Relaxed structures: PbGeO3

In PbGeO3, every O atom was replaced by S or Se. Each began in the structure of PbGeO3, and the atoms and the lattice relaxed within its symmetry.

PbGeS3 (Cm), unstable to distortion according to a learned potential, relaxed in LDA (VASP):
{"group": "Cm", "cell": {"a": 17.35, "b": 3.527, "c": 8.313, "beta": 110.15}, "sites": [["Ge", "2a", 0.2, 0.5, 0.3328], ["Ge", "2a", 0.385, 0.5, 0.193], ["Pb", "2a", 0.1158, 0, 0.7863], ["Pb", "2a", 0.3644, 0, 0.7842], ["S", "2a", 0.002, 0.5, 0.6659], ["S", "2a", 0.1365, 0, 0.1456], ["S", "2a", 0.2032, 0, 0.5389], ["S", "2a", 0.2853, 0.5, 0.9428], ["S", "2a", 0.3392, 0.5, 0.4109], ["S", "2a", 0.4686, 0, 0.1998]]}
